Relaxed structures: MgB2

The amount of Bi in MgB2 was varied, by putting it in place of one Mg atom in cells of 72, 48 and 24 atoms. In each cell the atoms and the lattice relaxed.

MgB2 (P6/mmm), relaxed in HSEsol (our DFT code):
{"group": "P6/mmm", "cell": {"a": 3.062, "c": 3.479}, "sites": [["B", "2d", "1/3", "2/3", 0.5], ["Mg", "1a", 0, 0, 0]]}

MgB2 (P6/mmm), relaxed in vdW-DF (SIESTA):
{"group": "P6/mmm", "cell": {"a": 3.107, "c": 3.556}, "sites": [["B", "2d", "1/3", "2/3", 0.5], ["Mg", "1a", 0, 0, 0]]}

Bi substituting for Mg in MgB2 (P6/mmm), 4.17% Bi, relaxed in r2SCAN (our DFT code):
{"group": "R-3m", "cell": {"a": 10.67, "c": 21.263}, "sites": [["B", "36i", 0, 0.1665, 0.2505], ["B", "36i", 0.0001, 0.333, 0.4167], ["B", "36i", 0.0002, 0.1665, 0.5835], ["B", "36i", 0.0004, 0.1701, 0.088], ["Bi", "3a", 0, 0, 0], ["Mg", "3b", 0, 0, 0.5], ["Mg", "6c", 0, 0, 0.1692], ["Mg", "6c", 0, 0, 0.3336], ["Mg", "9d", 0, 0.5, 0.5], ["Mg", "9e", 0, 0.5, 0], ["Mg", "18h", 0.0025, 0.5013, 0.1654], ["Mg", "18h", 0.0049, 0.5025, 0.3333]]}

Bi substituting for Mg in MgB2 (P6/mmm), 4.17% Bi, relaxed in PBEsol (our DFT code):
{"group": "R-3m", "cell": {"a": 10.653, "c": 21.171}, "sites": [["B", "36i", 0.0001, 0.1666, 0.2504], ["B", "36i", 0.0002, 0.333, 0.4167], ["B", "36i", 0.0002, 0.1665, 0.5835], ["B", "36i", 0.0004, 0.1699, 0.0879], ["Bi", "3a", 0, 0, 0], ["Mg", "3b", 0, 0, 0.5], ["Mg", "6c", 0, 0, 0.1691], ["Mg", "6c", 0, 0, 0.3335], ["Mg", "9d", 0, 0.5, 0.5], ["Mg", "9e", 0, 0.5, 0], ["Mg", "18h", 0.0025, 0.5012, 0.1654], ["Mg", "18h", 0.0045, 0.5022, 0.3333]]}

Bi substituting for Mg in MgB2 (P6/mmm), 4.17% Bi, relaxed in r2SCAN+SOC (our DFT code):
{"group": "R-3m", "cell": {"a": 10.67, "c": 21.266}, "sites": [["B", "36i", 0, 0.333, 0.4167], ["B", "36i", 0, 0.1665, 0.2505], ["B", "36i", 0.0002, 0.1664, 0.5835], ["B", "36i", 0.0004, 0.1701, 0.0881], ["Bi", "3a", 0, 0, 0], ["Mg", "3b", 0, 0, 0.5], ["Mg", "6c", 0, 0, 0.1692], ["Mg", "6c", 0, 0, 0.3336], ["Mg", "9d", 0, 0.5, 0.5], ["Mg", "9e", 0, 0.5, 0], ["Mg", "18h", 0.0026, 0.5013, 0.1653], ["Mg", "18h", 0.0048, 0.5024, 0.3333]]}

Bi substituting for Mg in MgB2 (P6/mmm), 4.17% Bi, relaxed in HSE06 (our DFT code):
{"group": "R-3m", "cell": {"a": 10.678, "c": 21.138}, "sites": [["B", "36i", 0, 0.1666, 0.7497], ["B", "36i", 0.0001, 0.333, 0.4167], ["B", "36i", 0.0002, 0.1664, 0.5835], ["B", "36i", 0.0003, 0.1697, 0.0878], ["Bi", "3a", 0, 0, 0], ["Mg", "3b", 0, 0, 0.5], ["Mg", "6c", 0, 0, 0.1691], ["Mg", "6c", 0, 0, 0.3335], ["Mg", "9d", 0, 0.5, 0.5], ["Mg", "9e", 0, 0.5, 0], ["Mg", "18h", 0.0028, 0.5014, 0.1654], ["Mg", "18h", 0.0052, 0.5026, 0.3333]]}

Bi substituting for Mg in MgB2 (P6/mmm), 4.17% Bi, relaxed in HSEsol (our DFT code):
{"group": "R-3m", "cell": {"a": 10.648, "c": 21.022}, "sites": [["B", "36i", 0, 0.1666, 0.7498], ["B", "36i", 0.0001, 0.333, 0.4167], ["B", "36i", 0.0002, 0.1664, 0.5835], ["B", "36i", 0.0003, 0.1696, 0.0877], ["Bi", "3a", 0, 0, 0], ["Mg", "3b", 0, 0, 0.5], ["Mg", "6c", 0, 0, 0.1691], ["Mg", "6c", 0, 0, 0.3335], ["Mg", "9d", 0, 0.5, 0.5], ["Mg", "9e", 0, 0.5, 0], ["Mg", "18h", 0.0028, 0.5014, 0.1654], ["Mg", "18h", 0.0051, 0.5025, 0.3333]]}

Bi substituting for Mg in MgB2 (P6/mmm), 6.25% Bi, relaxed in r2SCAN (our DFT code):
{"group": "Fmmm", "cell": {"a": 10.69, "b": 12.347, "c": 14.232}, "sites": [["B", "16n", 0.1659, 0, 0.375], ["B", "16n", 0.1695, 0, 0.1316], ["B", "32p", 0.0836, 0.125, 0.3755], ["B", "32p", 0.0856, 0.127, 0.1316], ["B", "32p", 0.166, 0.25, 0.3753], ["Bi", "4a", 0, 0, 0], ["Mg", "4b", 0, 0, 0.5], ["Mg", "8c", 0, 0.25, 0.25], ["Mg", "8h", 0, 0.2468, 0.5], ["Mg", "8i", 0, 0, 0.2532], ["Mg", "16k", 0.25, 0.1262, 0.25], ["Mg", "16o", 0.2464, 0.1266, 0.5]]}

Bi substituting for Mg in MgB2 (P6/mmm), 6.25% Bi, relaxed in PBEsol (our DFT code):
{"group": "Fmmm", "cell": {"a": 10.671, "b": 12.321, "c": 14.176}, "sites": [["B", "16n", 0.1662, 0, 0.3748], ["B", "16n", 0.1695, 0, 0.1314], ["B", "32p", 0.0834, 0.125, 0.3755], ["B", "32p", 0.0852, 0.1269, 0.1315], ["B", "32p", 0.1663, 0.2499, 0.3752], ["Bi", "4a", 0, 0, 0], ["Mg", "4b", 0, 0, 0.5], ["Mg", "8c", 0, 0.25, 0.25], ["Mg", "8h", 0, 0.2469, 0.5], ["Mg", "8i", 0, 0, 0.2531], ["Mg", "16k", 0.25, 0.1262, 0.25], ["Mg", "16o", 0.2467, 0.1264, 0.5]]}

Bi substituting for Mg in MgB2 (P6/mmm), 6.25% Bi, relaxed in r2SCAN+SOC (our DFT code):
{"group": "Fmmm", "cell": {"a": 10.686, "b": 12.349, "c": 14.239}, "sites": [["B", "16n", 0.1658, 0, 0.3751], ["B", "16n", 0.1693, 0, 0.1319], ["B", "32p", 0.0838, 0.1251, 0.3756], ["B", "32p", 0.0859, 0.1269, 0.1319], ["B", "32p", 0.1657, 0.25, 0.1247], ["Bi", "4a", 0, 0, 0], ["Mg", "4b", 0, 0, 0.5], ["Mg", "8c", 0, 0.25, 0.25], ["Mg", "8h", 0, 0.247, 0.5], ["Mg", "8i", 0, 0, 0.2533], ["Mg", "16k", 0.25, 0.1263, 0.25], ["Mg", "16o", 0.2466, 0.1266, 0.5]]}

Bi substituting for Mg in MgB2 (P6/mmm), 6.25% Bi, relaxed in HSE06 (our DFT code):
{"group": "Fmmm", "cell": {"a": 10.695, "b": 12.347, "c": 14.157}, "sites": [["B", "16n", 0.1664, 0, 0.3749], ["B", "16n", 0.1693, 0, 0.1314], ["B", "32p", 0.0833, 0.1251, 0.3755], ["B", "32p", 0.0851, 0.1268, 0.1313], ["B", "32p", 0.1663, 0.25, 0.3753], ["Bi", "4a", 0, 0, 0], ["Mg", "4b", 0, 0, 0.5], ["Mg", "8c", 0, 0.25, 0.25], ["Mg", "8h", 0, 0.247, 0.5], ["Mg", "8i", 0, 0, 0.2531], ["Mg", "16k", 0.25, 0.1265, 0.25], ["Mg", "16o", 0.2464, 0.1267, 0.5]]}

Bi substituting for Mg in MgB2 (P6/mmm), 6.25% Bi, relaxed in HSEsol (our DFT code):
{"group": "Fmmm", "cell": {"a": 10.665, "b": 12.313, "c": 14.075}, "sites": [["B", "16n", 0.1664, 0, 0.3749], ["B", "16n", 0.1693, 0, 0.1313], ["B", "32p", 0.0833, 0.1251, 0.3754], ["B", "32p", 0.085, 0.1268, 0.1312], ["B", "32p", 0.1663, 0.25, 0.3754], ["Bi", "4a", 0, 0, 0], ["Mg", "4b", 0, 0, 0.5], ["Mg", "8c", 0, 0.25, 0.25], ["Mg", "8h", 0, 0.247, 0.5], ["Mg", "8i", 0, 0, 0.2531], ["Mg", "16k", 0.25, 0.1265, 0.25], ["Mg", "16o", 0.2464, 0.1267, 0.5]]}

Bi substituting for Mg in MgB2 (P6/mmm), 12.5% Bi, relaxed in r2SCAN (our DFT code):
{"group": "P6/mmm", "cell": {"a": 6.202, "c": 7.236}, "sites": [["B", "4h", "1/3", "2/3", 0.2521], ["B", "12o", 0.1691, 0.3382, 0.2628], ["Bi", "1a", 0, 0, 0], ["Mg", "1b", 0, 0, 0.5], ["Mg", "3f", 0, 0.5, 0], ["Mg", "3g", 0, 0.5, 0.5]]}

Bi substituting for Mg in MgB2 (P6/mmm), 12.5% Bi, relaxed in PBEsol (our DFT code):
{"group": "P6/mmm", "cell": {"a": 6.188, "c": 7.209}, "sites": [["B", "4h", "1/3", "2/3", 0.2522], ["B", "12o", 0.169, 0.3379, 0.2626], ["Bi", "1a", 0, 0, 0], ["Mg", "1b", 0, 0, 0.5], ["Mg", "3f", 0, 0.5, 0], ["Mg", "3g", 0, 0.5, 0.5]]}

Bi substituting for Mg in MgB2 (P6/mmm), 12.5% Bi, relaxed in WC (Quantum ESPRESSO):
{"group": "P6/mmm", "cell": {"a": 6.201, "c": 7.25}, "sites": [["B", "4h", "1/3", "2/3", 0.2521], ["B", "12o", 0.169, 0.3379, 0.2627], ["Bi", "1a", 0, 0, 0], ["Mg", "1b", 0, 0, 0.5], ["Mg", "3f", 0, 0.5, 0], ["Mg", "3g", 0, 0.5, 0.5]]}

Bi substituting for Mg in MgB2 (P6/mmm), 12.5% Bi, relaxed in r2SCAN+SOC (our DFT code):
{"group": "P6/mmm", "cell": {"a": 6.2, "c": 7.249}, "sites": [["B", "4h", "1/3", "2/3", 0.252], ["B", "12o", 0.1691, 0.3382, 0.2633], ["Bi", "1a", 0, 0, 0], ["Mg", "1b", 0, 0, 0.5], ["Mg", "3f", 0, 0.5, 0], ["Mg", "3g", 0, 0.5, 0.5]]}

Bi substituting for Mg in MgB2 (P6/mmm), 12.5% Bi, relaxed in HSE06 (our DFT code):
{"group": "P6/mmm", "cell": {"a": 6.2, "c": 7.2}, "sites": [["B", "4h", "1/3", "2/3", 0.2518], ["B", "12o", 0.169, 0.338, 0.2622], ["Bi", "1a", 0, 0, 0], ["Mg", "1b", 0, 0, 0.5], ["Mg", "3f", 0, 0.5, 0], ["Mg", "3g", 0, 0.5, 0.5]]}

Bi substituting for Mg in MgB2 (P6/mmm), 12.5% Bi, relaxed in HSEsol (our DFT code):
{"group": "P6/mmm", "cell": {"a": 6.182, "c": 7.153}, "sites": [["B", "4h", "1/3", "2/3", 0.2514], ["B", "12o", 0.169, 0.338, 0.262], ["Bi", "1a", 0, 0, 0], ["Mg", "1b", 0, 0, 0.5], ["Mg", "3f", 0, 0.5, 0], ["Mg", "3g", 0, 0.5, 0.5]]}

Bi substituting for Mg in MgB2 (P6/mmm), 12.5% Bi, relaxed in vdW-DF (SIESTA):
{"group": "P6/mmm", "cell": {"a": 6.285, "c": 7.35}, "sites": [["B", "4h", "1/3", "2/3", 0.2523], ["B", "12o", 0.1691, 0.3382, 0.2638], ["Bi", "1a", 0, 0, 0], ["Mg", "1b", 0, 0, 0.5], ["Mg", "3f", 0, 0.5, 0], ["Mg", "3g", 0, 0.5, 0.5]]}
